Trigonal AgTaN2 from first principles

The starting structure is that of NaNbN2 (R-3m), with Nb replaced by Ta and Na replaced by Ag.

VASP relaxed the cell in PBEsol, with PBE PAW potentials (N, Ag, Ta_pv), a 520 eV cutoff, Gaussian smearing of 0.1 eV. A copy was also relaxed with the machine-learned potential PET-OMAD-S.

Computing times, on virtual CPUs of a shared server
Method | k-points | One run
PBEsol (VASP) | 11×11×11 | 2.4 min on 1 CPU
PET-OMAD-S | n/a | under 1 s on 1 CPU
One run is the wall time to compute the 4-atom cell from scratch, at fixed geometry with those k-points, plus any analysis of its bands, orbitals and charges, which differs between methods.

A machine-learned potential finds that this structure, once disturbed, distorts and gains at least 182 meV per atom. In PBEsol, the conduction edge lies off the points of symmetry and was only roughly located, which at times puts the electron mass 10% or more off. In PBEsol, the valence edge lies off the points of symmetry and was only roughly located, which at times puts the hole mass 10% or more off.

{"space_group": "R-3m (No. 166, hexagonal axes)", "abc_angstrom": [3.121, 3.121, 17.547], "angles": [90, 90, 120], "sites": [["N", "6c", 0, 0, 0.2728], ["Ag", "3b", 0, 0, 0.5], ["Ta", "3a", 0, 0, 0]]}

Ta has 6 N at 2.09 Å; Ag has 6 N at 2.59 Å.

Property | PBEsol | PET-OMAD-S
Band gap (eV) | 0.95 | n/a
Formation energy (eV/atom) | −0.369 | −0.407
Volume per atom (Å³) | 12.33 | 12.19
Harmonic-mean electron mass (m_e) | 0.633 | n/a
Harmonic-mean hole mass (m_e) | 0.62 | n/a

In PBEsol the gap is indirect; the valence edge is mainly N p and Ag d.

The measured lattice constant a is 3.141 Å (Miura et al., 2011), while PBEsol gives 3.121 Å. The measured lattice constant c is 18.81 Å (Miura et al., 2011), while PBEsol gives 17.547 Å. The measured volume per atom is 13.39 Å³ (Miura et al., 2011), while PBEsol gives 12.33 Å³.

At 0 K, PET-OMAD-S finds it unstable against strain.